Crystal record: Mg4Zn4S5Se3 (R3m)

The starting structure is that of ZnS (R3m), with 1/2 of the Zn replaced by Mg and 3/8 of the S replaced by Se in one ordered arrangement.

The geometry is from PBEsol (VASP, 450 eV cutoff) under symmetry constraints. Single-point runs followed with mBJ (VASP). Values from the machine-learned potential SevenNet-0 follow a separate relaxation.

Computing times, on virtual CPUs of a shared server
Method | k-points | One run
PBEsol (VASP) | 7×7×7 | 4.1 min on 6 CPUs
mBJ (VASP) | 7×7×7 | 4.2 min on 12 CPUs
SevenNet-0 | n/a | under 1 s on 1 CPU
One run is the wall time to compute the 16-atom cell from scratch, at fixed geometry with those k-points, plus any analysis of its bands, orbitals and charges, which differs between methods.

The formation energy's elemental references include the S8 molecule.

Band gap (eV): PBEsol gives 1.75, mBJ gives 3.35
Formation energy (eV/atom): PBEsol gives −1.016, SevenNet-0 gives −1.037
Volume per atom (Å³): PBEsol gives 22.05, SevenNet-0 gives 22.97
Bulk modulus (GPa): SevenNet-0 gives 57
Harmonic-mean electron mass (m_e): PBEsol gives 0.185, mBJ gives 0.298
Harmonic-mean hole mass (m_e): PBEsol gives 0.43, mBJ gives 0.61

In PBEsol the gap is direct; the valence edge is mainly Se p; the conduction edge is mainly Zn s and S s.

At 0 K, SevenNet-0 finds no imaginary vibration in a supercell of 64 atoms.

The crystal is trigonal (R3m). Its primitive cell in extended XYZ format, in Å:
16
Lattice="-1.9764 3.4232 0 1.9764 3.4232 0 0 -2.2822 -26.0723" pbc="T T T"
Mg 0 2.282 -6.392
Mg 0 0 -9.663
Mg 0 0 -19.554
Mg 0 2.282 -13.256
S 0 4.564 -14.078
S 0 0 -7.225
S 0 0 -17.105
S 0 4.564 -0.648
S 0 4.564 -23.692
Zn 0 4.564 -2.965
Zn 0 4.564 -26.023
Zn 0 4.564 -16.399
Zn 0 2.282 -23.009
Se 0 2.282 -3.822
Se 0 2.282 -10.695
Se 0 2.282 -20.57